Relaxed structures: MgLaAg2

In MgLaAg2, every Mg atom was replaced by Li, Ca or Cd. Each began in the structure of MgLaAg2, and the atoms and the lattice relaxed within its symmetry.

MgLaAg2 (R-3m), relaxed in mBEEF (VASP):
{"group": "R-3m", "cell": {"a": 4.816, "c": 14.319}, "sites": [["Ag", "6c", 0, 0, 0.2158], ["La", "3a", 0, 0, 0], ["Mg", "3b", 0, 0, 0.5]]}

MgLaAg2 (R-3m), relaxed in TPSS (VASP):
{"group": "R-3m", "cell": {"a": 4.859, "c": 13.898}, "sites": [["Ag", "6c", 0, 0, 0.2219], ["La", "3a", 0, 0, 0], ["Mg", "3b", 0, 0, 0.5]]}

LiLaAg2 (R-3m), relaxed in PBEsol (our DFT code):
{"group": "R-3m", "cell": {"a": 4.584, "c": 14.755}, "sites": [["Ag", "6c", 0, 0, 0.2102], ["La", "3a", 0, 0, 0], ["Li", "3b", 0, 0, 0.5]]}

LiLaAg2 (R-3m), relaxed in LDA (VASP):
{"group": "R-3m", "cell": {"a": 4.512, "c": 14.637}, "sites": [["Ag", "6c", 0, 0, 0.2097], ["La", "3a", 0, 0, 0], ["Li", "3b", 0, 0, 0.5]]}

LiLaAg2 (R-3m), relaxed in mBEEF (VASP):
{"group": "R-3m", "cell": {"a": 4.627, "c": 14.986}, "sites": [["Ag", "6c", 0, 0, 0.2094], ["La", "3a", 0, 0, 0], ["Li", "3b", 0, 0, 0.5]]}

LiLaAg2 (R-3m), relaxed in TPSS (VASP):
{"group": "R-3m", "cell": {"a": 4.627, "c": 14.866}, "sites": [["Ag", "6c", 0, 0, 0.211], ["La", "3a", 0, 0, 0], ["Li", "3b", 0, 0, 0.5]]}

LiLaAg2 (R-3m), relaxed in HSE06 (our DFT code):
{"group": "R-3m", "cell": {"a": 4.689, "c": 14.976}, "sites": [["Ag", "6c", 0, 0, 0.2106], ["La", "3a", 0, 0, 0], ["Li", "3b", 0, 0, 0.5]]}

CaLaAg2 (Fm-3m), relaxed in mBEEF (VASP):
{"group": "Fm-3m", "cell": {"a": 7.533}, "sites": [["Ag", "8c", 0.25, 0.25, 0.25], ["Ca", "4b", 0, 0, 0.5], ["La", "4a", 0, 0, 0]]}

CaLaAg2 (Fm-3m), relaxed in TPSS (VASP):
{"group": "Fm-3m", "cell": {"a": 7.48}, "sites": [["Ag", "8c", 0.25, 0.25, 0.25], ["Ca", "4b", 0, 0, 0.5], ["La", "4a", 0, 0, 0]]}

CdLaAg2 (R-3m), relaxed in PBEsol (our DFT code):
{"group": "R-3m", "cell": {"a": 4.836, "c": 13.503}, "sites": [["Ag", "6c", 0, 0, 0.226], ["Cd", "3b", 0, 0, 0.5], ["La", "3a", 0, 0, 0]]}

CdLaAg2 (R-3m), relaxed in LDA (VASP):
{"group": "R-3m", "cell": {"a": 4.772, "c": 13.414}, "sites": [["Ag", "6c", 0, 0, 0.2251], ["Cd", "3b", 0, 0, 0.5], ["La", "3a", 0, 0, 0]]}

CdLaAg2 (R-3m), relaxed in mBEEF (VASP):
{"group": "R-3m", "cell": {"a": 4.888, "c": 13.877}, "sites": [["Ag", "6c", 0, 0, 0.2227], ["Cd", "3b", 0, 0, 0.5], ["La", "3a", 0, 0, 0]]}

CdLaAg2 (R-3m), relaxed in TPSS (VASP):
{"group": "R-3m", "cell": {"a": 4.926, "c": 13.28}, "sites": [["Ag", "6c", 0, 0, 0.2321], ["Cd", "3b", 0, 0, 0.5], ["La", "3a", 0, 0, 0]]}

CdLaAg2 (R-3m), relaxed in HSE06 (our DFT code):
{"group": "R-3m", "cell": {"a": 4.957, "c": 13.583}, "sites": [["Ag", "6c", 0, 0, 0.2285], ["Cd", "3b", 0, 0, 0.5], ["La", "3a", 0, 0, 0]]}
